Crystal record: Cd4S2TeSe (Amm2)

This crystal was modelled from Cd2SSe (Pmn21; itself made from CdS by substitution) by replacing 50% of the Se by Te in an ordered pattern, then rearranging the S and Te atoms into a pattern of space group Cm.

How was it computed?
We optimised the atoms and lattice with plane-wave r2SCAN in VASP, keeping the symmetry. We then ran the hybrid PBE0@PBE (GPAW) on the result.

Computing times, on virtual CPUs of a shared Intel Xeon server
Method | k-points | One run
r2SCAN (VASP) | 4×4×3 | not given
r2SCAN (GPAW) | 4×4×3 | 4.5 min on 8 CPUs
TPSS (VASP) | 4×4×3 | not given
PBE0@PBE (GPAW) | 2×2×2 | 2.7 min on 4 CPUs
One run is the wall time to compute the 16-atom cell from scratch, at fixed geometry with those k-points, plus any analysis of its bands, orbitals and charges, which differs between methods.

Spin-orbit coupling is left out of the properties listed below, though the crystal holds Te. The formation energy's elemental references include the S8 molecule.

Where are the atoms?
The crystal is orthorhombic (Amm2). Its primitive cell in POSCAR format:
Cd4S2TeSe
1.0
-4.3294 0 -6.1038
4.3294 0 -6.1038
0 -8.6576 0
S Te Se Cd
4 2 2 8
Direct
0.8756 0.8756 0.3799
0.3716 0.8778 0.625
0.8778 0.3716 0.625
0.8756 0.8756 0.8701
0.3736 0.3736 0.3798
0.3736 0.3736 0.8702
0.3711 0.8806 0.125
0.8806 0.3711 0.125
0.9893 0.9893 0.125
0.5091 0.5091 0.125
0.5116 0.9796 0.3829
0.9796 0.5116 0.3829
0.0008 0.0008 0.625
0.5189 0.5189 0.625
0.5116 0.9796 0.8671
0.9796 0.5116 0.8671

What does the calculation predict?
Method | Band gap (eV) | Formation energy (eV/atom) | Volume per atom (Å³) | Harmonic-mean electron mass (m_e)
r2SCAN | 0.65 | −0.694 | 28.60 | 0.112
PBE0@PBE | 1.68 | n/a | n/a | n/a

In r2SCAN the gap is direct in this ordered cell; the valence edge is mainly Te p; the conduction edge is mainly Cd s and S s. WC in the program Quantum ESPRESSO disagrees on the band gap, giving 0.08 eV. Local-orbital LDA in the program SIESTA disagrees on the band gap, giving 0.12 eV.

What is known of its stability?
At 0 K, the machine-learned potential SevenNet-0 finds no imaginary vibration at the zone centre. In r2SCAN another ordering, of space group Pm, lies 14 meV/atom lower.